Relaxed structures: PtAl2

In PtAl2, every Al atom was replaced by Fe, Cu or Ge. Each began in the structure of PtAl2, and the atoms and the lattice relaxed within its symmetry.

PtFe2 (Fm-3m), spin-polarized, unstable to distortion according to a learned potential, relaxed in r2SCAN (our DFT code):
{"group": "Fm-3m", "cell": {"a": 5.849}, "sites": [["Fe", "8c", 0.25, 0.25, 0.25], ["Pt", "4a", 0, 0, 0]]}

PtFe2 (Fm-3m), spin-polarized, unstable to distortion according to a learned potential, relaxed in PBEsol (our DFT code):
{"group": "Fm-3m", "cell": {"a": 5.757}, "sites": [["Fe", "8c", 0.25, 0.25, 0.25], ["Pt", "4a", 0, 0, 0]]}

PtFe2 (Fm-3m), spin-polarized, unstable to distortion according to a learned potential, relaxed in LDA (GPAW):
{"group": "Fm-3m", "cell": {"a": 5.678}, "sites": [["Fe", "8c", 0.25, 0.25, 0.25], ["Pt", "4a", 0, 0, 0]]}

PtFe2 (Fm-3m), spin-polarized, unstable to distortion according to a learned potential, relaxed in TM (VASP):
{"group": "Fm-3m", "cell": {"a": 5.772}, "sites": [["Fe", "8c", 0.25, 0.25, 0.25], ["Pt", "4a", 0, 0, 0]]}

PtFe2 (Fm-3m), spin-polarized, unstable to distortion according to a learned potential, relaxed in SCAN (GPAW):
{"group": "Fm-3m", "cell": {"a": 5.802}, "sites": [["Fe", "8c", 0.25, 0.25, 0.25], ["Pt", "4a", 0, 0, 0]]}

PtFe2 (Fm-3m), spin-polarized, unstable to distortion according to a learned potential, relaxed in HSE06 (our DFT code):
{"group": "Fm-3m", "cell": {"a": 5.915}, "sites": [["Fe", "8c", 0.25, 0.25, 0.25], ["Pt", "4a", 0, 0, 0]]}

PtFe2 (Fm-3m), spin-polarized, unstable to distortion according to a learned potential, relaxed in HSE12s (our DFT code):
{"group": "Fm-3m", "cell": {"a": 5.947}, "sites": [["Fe", "8c", 0.25, 0.25, 0.25], ["Pt", "4a", 0, 0, 0]]}

PtCu2 (Fm-3m), unstable to distortion according to a learned potential, relaxed in r2SCAN (our DFT code):
{"group": "Fm-3m", "cell": {"a": 5.737}, "sites": [["Cu", "8c", 0.25, 0.25, 0.25], ["Pt", "4a", 0, 0, 0]]}

PtCu2 (Fm-3m), unstable to distortion according to a learned potential, relaxed in LDA (GPAW):
{"group": "Fm-3m", "cell": {"a": 5.654}, "sites": [["Cu", "8c", 0.25, 0.25, 0.25], ["Pt", "4a", 0, 0, 0]]}

PtCu2 (Fm-3m), unstable to distortion according to a learned potential, relaxed in TM (VASP):
{"group": "Fm-3m", "cell": {"a": 5.705}, "sites": [["Cu", "8c", 0.25, 0.25, 0.25], ["Pt", "4a", 0, 0, 0]]}

PtCu2 (Fm-3m), unstable to distortion according to a learned potential, relaxed in SCAN (GPAW):
{"group": "Fm-3m", "cell": {"a": 5.7}, "sites": [["Cu", "8c", 0.25, 0.25, 0.25], ["Pt", "4a", 0, 0, 0]]}

PtCu2 (Fm-3m), unstable to distortion according to a learned potential, relaxed in HSE06 (our DFT code):
{"group": "Fm-3m", "cell": {"a": 5.787}, "sites": [["Cu", "8c", 0.25, 0.25, 0.25], ["Pt", "4a", 0, 0, 0]]}

PtCu2 (Fm-3m), unstable to distortion according to a learned potential, relaxed in HSE12s (our DFT code):
{"group": "Fm-3m", "cell": {"a": 5.804}, "sites": [["Cu", "8c", 0.25, 0.25, 0.25], ["Pt", "4a", 0, 0, 0]]}

PtGe2 (Fm-3m), relaxed in LDA (GPAW):
{"group": "Fm-3m", "cell": {"a": 5.952}, "sites": [["Ge", "8c", 0.25, 0.25, 0.25], ["Pt", "4a", 0, 0, 0]]}

PtGe2 (Fm-3m), relaxed in TM (VASP):
{"group": "Fm-3m", "cell": {"a": 5.975}, "sites": [["Ge", "8c", 0.25, 0.25, 0.25], ["Pt", "4a", 0, 0, 0]]}

PtGe2 (Fm-3m), relaxed in HSE12s (our DFT code):
{"group": "Fm-3m", "cell": {"a": 5.994}, "sites": [["Ge", "8c", 0.25, 0.25, 0.25], ["Pt", "4a", 0, 0, 0]]}

PtCu2 (Fm-3m), held on the lattice of PtAl2, relaxed in r2SCAN (our DFT code):
{"group": "Fm-3m", "cell": {"a": 5.904}, "sites": [["Cu", "8c", 0.25, 0.25, 0.25], ["Pt", "4a", 0, 0, 0]]}

PtCu2 (Fm-3m), held on the lattice of PtAl2, relaxed in LDA (GPAW):
{"group": "Fm-3m", "cell": {"a": 5.859}, "sites": [["Cu", "8c", 0.25, 0.25, 0.25], ["Pt", "4a", 0, 0, 0]]}

PtCu2 (Fm-3m), held on the lattice of PtAl2, relaxed in TM (VASP):
{"group": "Fm-3m", "cell": {"a": 5.881}, "sites": [["Cu", "8c", 0.25, 0.25, 0.25], ["Pt", "4a", 0, 0, 0]]}

PtCu2 (Fm-3m), held on the lattice of PtAl2, relaxed in SCAN (GPAW):
{"group": "Fm-3m", "cell": {"a": 5.868}, "sites": [["Cu", "8c", 0.25, 0.25, 0.25], ["Pt", "4a", 0, 0, 0]]}

PtCu2 (Fm-3m), held on the lattice of PtAl2, relaxed in HSE06 (our DFT code):
{"group": "Fm-3m", "cell": {"a": 5.905}, "sites": [["Cu", "8c", 0.25, 0.25, 0.25], ["Pt", "4a", 0, 0, 0]]}

PtCu2 (Fm-3m), held on the lattice of PtAl2, relaxed in HSE12s (our DFT code):
{"group": "Fm-3m", "cell": {"a": 5.897}, "sites": [["Cu", "8c", 0.25, 0.25, 0.25], ["Pt", "4a", 0, 0, 0]]}
